Relaxed structures: Sr2CuWO6

A uniaxial stress strained Sr2CuWO6 along [100]. Positive strain is tensile. The atoms and the rest of the lattice relaxed, so that the only stress is the imposed one.

Sr2CuWO6 (I4/m), spin-polarized, relaxed in PBE (VASP):
{"group": "I4/m", "cell": {"a": 5.446, "c": 8.668}, "sites": [["Cu", "2b", 0, 0, 0.5], ["O", "4e", 0, 0, 0.2239], ["O", "8h", 0.1952, 0.2973, 0], ["Sr", "4d", 0, 0.5, 0.25], ["W", "2a", 0, 0, 0]]}

Sr2CuWO6 (I4/m), -3% uniaxial strain along [100], spin-polarized, relaxed in PBE (VASP):
{"group": "C2/m", "cell": {"a": 7.595, "b": 8.848, "c": 5.283, "beta": 134.05}, "sites": [["Cu", "2b", 0, 0.5, 0], ["O", "4g", 0, 0.2203, 0], ["O", "4i", 0.1922, 0, 0.4976], ["O", "4i", 0.1992, 0.5, 0.8918], ["Sr", "4h", 0, 0.2523, 0.5], ["W", "2a", 0, 0, 0]]}

Sr2CuWO6 (I4/m), -1.5% uniaxial strain along [100], spin-polarized, relaxed in PBE (VASP):
{"group": "C2/m", "cell": {"a": 7.642, "b": 8.778, "c": 5.365, "beta": 134.57}, "sites": [["Cu", "2b", 0, 0.5, 0], ["O", "4g", 0, 0.2216, 0], ["O", "4i", 0.1938, 0, 0.4952], ["O", "4i", 0.2006, 0.5, 0.8947], ["Sr", "4h", 0, 0.251, 0.5], ["W", "2a", 0, 0, 0]]}

Sr2CuWO6 (I4/m), +1.5% uniaxial strain along [100], spin-polarized, relaxed in PBE (VASP):
{"group": "C2/m", "cell": {"a": 7.769, "b": 8.523, "c": 5.463, "beta": 134.63}, "sites": [["Cu", "2b", 0, 0.5, 0], ["O", "4g", 0, 0.2274, 0], ["O", "4i", 0.1954, 0, 0.49], ["O", "4i", 0.207, 0.5, 0.9032], ["Sr", "4h", 0, 0.2507, 0.5], ["W", "2a", 0, 0, 0]]}

Sr2CuWO6 (I4/m), +3% uniaxial strain along [100], spin-polarized, relaxed in PBE (VASP):
{"group": "C2/m", "cell": {"a": 7.829, "b": 8.387, "c": 5.483, "beta": 134.22}, "sites": [["Cu", "2b", 0, 0.5, 0], ["O", "4g", 0, 0.2308, 0], ["O", "4i", 0.195, 0, 0.4866], ["O", "4i", 0.2108, 0.5, 0.9081], ["Sr", "4h", 0, 0.2513, 0.5], ["W", "2a", 0, 0, 0]]}

Sr2CuWO6 (I4/m), +3% uniaxial strain along [100], other dimensions held, spin-polarized, relaxed in PBE (VASP):
{"group": "C2/m", "cell": {"a": 7.819, "b": 8.664, "c": 5.447, "beta": 134.15}, "sites": [["Cu", "2b", 0, 0.5, 0], ["O", "4g", 0, 0.2242, 0], ["O", "4i", 0.1954, 0, 0.4903], ["O", "4i", 0.2092, 0.5, 0.906], ["Sr", "4h", 0, 0.2516, 0.5], ["W", "2a", 0, 0, 0]]}
